Crystal record: Ta4W2Mo3 (P-3m1)

The starting structure is a calculated one from the Alexandria database (agm005638546).

Our DFT code relaxed the cell in r2SCAN, with our DFT code's soft PAW datasets, plane waves to 500 eV, Gaussian smearing of 0.1 eV. A copy was also relaxed with PBEsol (our DFT code), the machine-learned potential PET-OMat-S and the hybrid HSE06 (our DFT code).

Computing times, on virtual CPUs of a shared AMD EPYC server
Method | k-points | One run
r2SCAN (our DFT code) | 8×8×4 | 62 s on 1 CPU
r2SCAN (VASP) | 8×8×4 | not given
PBEsol (our DFT code) | 8×8×4 | 28 s on 1 CPU
MS1 (VASP) | 8×8×4 | not given
r2SCAN+SOC (our DFT code) | 8×8×4 | 40 s on 4 CPUs
HSE06 (our DFT code) | 8×8×4 | 66 s on 8 CPUs
PET-OMat-S | n/a | under 1 s on 1 CPU
One run is the wall time to compute the 9-atom cell from scratch, at fixed geometry with those k-points, plus any analysis of its bands, orbitals and charges, which differs between methods.

HSE06 tends to make a metal's bands too wide and its moments too large, so a GGA is often nearer to measurement. The density of states is a broadened average over interpolated bands, and can be 20% or more from the value at the Fermi level itself.

The crystal is trigonal (P-3m1). Its primitive cell in JSON:
{"lattice_angstrom": [[4.5385, 0.0, 0.0], [-2.2692, 3.9305, 0.0], [0.0, 0.0, 8.3715]], "species": ["Mo", "Mo", "Mo", "Ta", "Ta", "Ta", "Ta", "W", "W"], "fractional": [[0.0, 0.0, 0.0], [0.3333, 0.6667, 0.4511], [0.6667, 0.3333, 0.5489], [0.0, 0.0, 0.3291], [0.0, 0.0, 0.6709], [0.3333, 0.6667, 0.1108], [0.6667, 0.3333, 0.8892], [0.3333, 0.6667, 0.773], [0.6667, 0.3333, 0.227]]}

At 0 K, PBEsol finds no imaginary vibration at the zone centre.

Method | Formation energy (eV/atom) | Bulk modulus (GPa) | Density of states within 0.4 eV of E_F (states/eV per atom) | Shear modulus (GPa)
r2SCAN | −0.154 | n/a | 0.62 | n/a
PBEsol | −0.150 | 257 | 0.61 | 103
PET-OMat-S | −0.141 | 234 | n/a | 79
HSE06 | −0.161 | 259 | 0.55 | n/a